Crystal record: TaMo7 (Im-3m)

The starting structure is a calculated one from the Alexandria database (agm003264790).

We optimised the atoms and lattice with plane-wave r2SCAN in our DFT code, keeping the symmetry. For comparison we relaxed it with PBEsol (our DFT code).

Computing times, on virtual CPUs of a shared AMD EPYC server
Method | k-points | One run
r2SCAN (our DFT code) | 9×9×9 | 34 s on 1 CPU
PBEsol (our DFT code) | 9×9×9 | 17 s on 1 CPU
r2SCAN+SOC (our DFT code) | 9×9×9 | 48 s on 2 CPUs
r2SCAN-L (VASP) | 9×9×9 | not given
HSE06 (our DFT code) | 7×7×7 | 45 s on 6 CPUs
One run is the wall time to compute the 8-atom cell from scratch, at fixed geometry with those k-points, plus any analysis of its bands, orbitals and charges, which differs between methods.

The resistivity is only the part that phonons cause in a perfect, ordered crystal, by the Boltzmann equation with harmonic phonons and no thermal expansion. In tests, half of 74 compounds measured 1.1 to 2 times r2SCAN's value, or 1.2 to 2.1 times PBEsol's, in part from their defects. A quarter measured more, carbides often several times as much, and a few about a third less than was computed. Spin-orbit coupling is left out, and can matter with Ta: in tests with Ta, W, Re, Ir and Pt, leaving it out put the resistivity 4 to 36% low.

Method | Formation energy (eV/atom) | Volume per atom (Å³) | Resistivity from phonons at 300 K (mean over directions), in μΩ cm | Bulk modulus (GPa)
r2SCAN | −0.066 | 15.88 | 4.84 | n/a
PBEsol | −0.064 | 15.58 | 4.72 | 273

It has no band gap in r2SCAN, and the states at the Fermi level are mainly Mo d. It has none in HSE06 either.

At 0 K, r2SCAN finds no imaginary vibration in a supercell of 64 atoms.

data_TaMo7
_symmetry_space_group_name_H-M 'Im-3m'
_symmetry_Int_Tables_number 229
_cell_length_a 6.334
_cell_length_b 6.334
_cell_length_c 6.334
_cell_angle_alpha 90
_cell_angle_beta 90
_cell_angle_gamma 90
loop_
_atom_site_label
_atom_site_fract_x
_atom_site_fract_y
_atom_site_fract_z
Mo1 0 0 0.5
Mo2 0.25 0.25 0.25
Ta1 0 0 0